Crystal record: CaFeB3O7 (Cmme)

The starting structure is that of CaAlB3O7 (Cmme), with Al replaced by Fe.

VASP relaxed the atoms and the lattice in PBE+U, with PBE PAW potentials (B, O, Ca_pv, Fe_pv), a 520 eV cutoff, Gaussian smearing of 0.05 eV, U = 5.3 eV on Fe d and 4×4×5 k-points along the computed cell's own vectors. r2SCAN was run once at that geometry, with no U, from the same starting spins. The spins are collinear and spin–orbit coupling is left out, so no moment has an orbital part. An atom's moment is the part within a sphere round it, so the atoms' moments needn't add up to the cell's. In a test, such moments on V to Ni lay typically 0.2 to 0.4 μB from measured ordered moments. In a test, a search of spin orders like the one below ended with antiparallel spins for three in four known antiferromagnets, and with parallel ones for seven in eight ferromagnets.

Computing times, on virtual CPUs of a shared Intel Xeon server
Method | k-points | Work | Runs | Total CPU time
PBE+U (VASP) | 4×4×5 | 1 cell of 24 atoms, relaxed | 5 | 64 min
r2SCAN (VASP) | 4×4×5 | 1 cell of 24 atoms, fixed geometry | 1 | 39 min
A total includes any relaxation, mostly from another method's geometry, and further runs for band edges, spin states, other properties or references, whose cells and meshes can differ.

The PBE+U formation energy is against the pure elements, each relaxed by the same method but with no U on Fe. It includes the fitted corrections of Wang et al. (2021) that the Materials Project uses: −0.687 eV for each O and −2.256 eV for each Fe. In a test on known compounds, such values lay typically 0.05 eV per atom from measured enthalpies, and over 0.18 in one case of ten. It doesn't show whether the crystal is stable against other compounds.

Property | Method and value
Net spin moment of the 24-atom cell | PBE+U gives 0.00 μB, r2SCAN gives 0.00 μB
Formation energy | PBE+U gives −2.764 eV/atom
Volume | PBE+U gives 9.14 Å³ per atom

In PBE+U the state given has antiparallel spins that cancel, and a gap at the computed k-points. Its spins started with sizes of 5 μB on Fe. The crystal was first relaxed from a start with parallel spins, and one other pattern of signs was then tried at that geometry. That lay 12 meV per atom of Fe below the first state, so it was relaxed in its turn and is the one given. The first had parallel spins, with a net moment of 10.00 μB for this cell. An order that wasn't tried may lie lower. The relaxation kept the symmetry of the atoms and their starting spins. Any distortions of under 0.02 Å were then averaged out.

The crystal is orthorhombic (Cmme). Its 24-atom cell in fractional coordinates:
a, b, c = 7.189, 7.189, 4.579 Å; α, β, γ = 90°, 90°, 111.97°
B 0.8614 0.1386 0.4585
B 0.3614 0.6386 0.5415
B 0.25 0.25 0.5
B 0.6386 0.3614 0.4585
B 0.1386 0.8614 0.5415
B 0.75 0.75 0.5
O 0.137 0.863 0.2334
O 0.637 0.363 0.7666
O 0.2765 0.4272 0.6875
O 0.5728 0.7235 0.6875
O 0.2235 0.0728 0.6875
O 0.7235 0.5728 0.3125
O 0.9272 0.7765 0.6875
O 0.863 0.137 0.7666
O 0.4272 0.2765 0.3125
O 0.75 0.25 0.3251
O 0.25 0.75 0.6749
O 0.7765 0.9272 0.3125
O 0.0728 0.2235 0.3125
O 0.363 0.637 0.2334
Ca 0 0.5 0
Ca 0.5 0 0
Fe 0.5 0.5 0
Fe 0 0 0

Spin moments in μB, in the same order of atoms:
PBE+U: −0.01 0.01 0.00 0.01 −0.01 0.00 −0.11 0.11 0.07 0.07 −0.07 0.07 −0.07 −0.11 0.07 0.00 0.00 −0.07 −0.07 0.11 0.00 0.00 4.30 −4.30
r2SCAN: −0.01 0.01 0.00 0.01 −0.01 0.00 −0.14 0.14 0.08 0.08 −0.08 0.08 −0.08 −0.14 0.08 0.00 0.00 −0.08 −0.08 0.14 0.00 0.00 4.15 −4.15